Relaxed structures: Ag3Te

Films of Ag3Te were cut with (111) or (311) faces. Each has the bulk's composition, and bare surfaces. The in-plane lattice was held at the bulk's, and all atoms relaxed.

Ag3Te (Pm-3m), relaxed in r2SCAN:
{"group": "Pm-3m", "cell": {"a": 4.317}, "sites": [["Ag", "3c", 0, 0.5, 0.5], ["Te", "1a", 0, 0, 0]]}

The (111) surface of Ag3Te (Pm-3m), 9.8 Å film, relaxed in r2SCAN:
16
Lattice="6.1059 0 0 -3.0529 5.2878 0 0 0 20.3552" pbc="T T F"
Te 3.053 1.763 6.151
Ag 0 1.641 6.618
Ag -1.632 4.467 6.618
Ag 1.632 4.467 6.618
Te 0 3.525 8.892
Ag 1.589 0.918 8.965
Ag 4.516 0.918 8.965
Ag 3.053 3.453 8.965
Ag 3.053 0.073 11.39
Ag 1.589 2.608 11.39
Ag 4.516 2.608 11.39
Te 0 0 11.463
Ag 0 1.884 13.737
Ag -1.421 4.346 13.737
Ag 1.421 4.346 13.737
Te 3.053 1.763 14.204

The (111) surface of Ag3Te (Pm-3m), 9.8 Å film, relaxed in PBEsol:
16
Lattice="6.0052 0 0 -3.0026 5.2007 0 0 0 20.3552" pbc="T T F"
Te 3.003 1.734 6.259
Ag 0 1.651 6.644
Ag -1.572 4.375 6.644
Ag 1.572 4.375 6.644
Te 0 3.467 8.935
Ag 1.549 0.894 8.973
Ag 4.456 0.894 8.973
Ag 3.003 3.412 8.973
Te 0 0 11.42
Ag 3.003 0.055 11.382
Ag 1.549 2.573 11.382
Ag 4.456 2.573 11.382
Ag 0 1.816 13.711
Ag -1.43 4.293 13.711
Ag 1.43 4.293 13.711
Te 3.003 1.734 14.097

The (311) surface of Ag3Te (Pm-3m), 7.7 Å film, relaxed in r2SCAN:
24
Lattice="6.1059 0 0 -3.0529 10.1254 0 0 0 19.4018" pbc="T T F"
Te 3.053 4.686 5.489
Te 0 8.029 6.092
Ag 1.433 3.101 6.821
Ag 4.672 3.101 6.821
Ag 3.053 6.393 7.621
Ag 0 5.81 7.707
Ag -1.645 8.93 8.002
Ag 1.645 8.93 8.002
Te 0 1.378 8.397
Ag 3.053 1.841 8.916
Ag 1.537 4.17 9.456
Ag 4.569 4.17 9.456
Ag -1.537 6.876 9.946
Ag 1.537 6.876 9.946
Ag 3.053 9.204 10.485
Te 0 9.668 11.004
Ag 1.645 2.116 11.4
Ag 4.461 2.116 11.4
Ag 0 5.236 11.695
Ag 3.053 4.653 11.781
Ag -1.433 7.945 12.581
Ag 1.433 7.945 12.581
Te 0 3.017 13.31
Te 3.053 6.36 13.913

The (311) surface of Ag3Te (Pm-3m), 7.7 Å film, relaxed in PBEsol:
24
Lattice="6.0052 0 0 -3.0026 9.9585 0 0 0 19.4018" pbc="T T F"
Te 3.003 4.695 5.503
Te 0 7.927 6.195
Ag 1.412 3.118 6.833
Ag 4.594 3.118 6.833
Ag 3.003 6.379 7.61
Ag 0 5.709 7.745
Ag -1.582 8.879 8.112
Ag 1.582 8.879 8.112
Te 0 1.415 8.434
Ag 3.003 1.722 8.821
Ag 1.538 4.088 9.453
Ag 4.467 4.088 9.453
Ag -1.538 6.776 9.949
Ag 1.538 6.776 9.949
Ag 3.003 9.142 10.581
Te 0 9.448 10.968
Ag 1.582 1.985 11.29
Ag 4.423 1.985 11.29
Ag 0 5.155 11.657
Ag 3.003 4.484 11.791
Ag -1.412 7.746 12.569
Ag 1.412 7.746 12.569
Te 0 2.937 13.207
Te 3.003 6.169 13.899
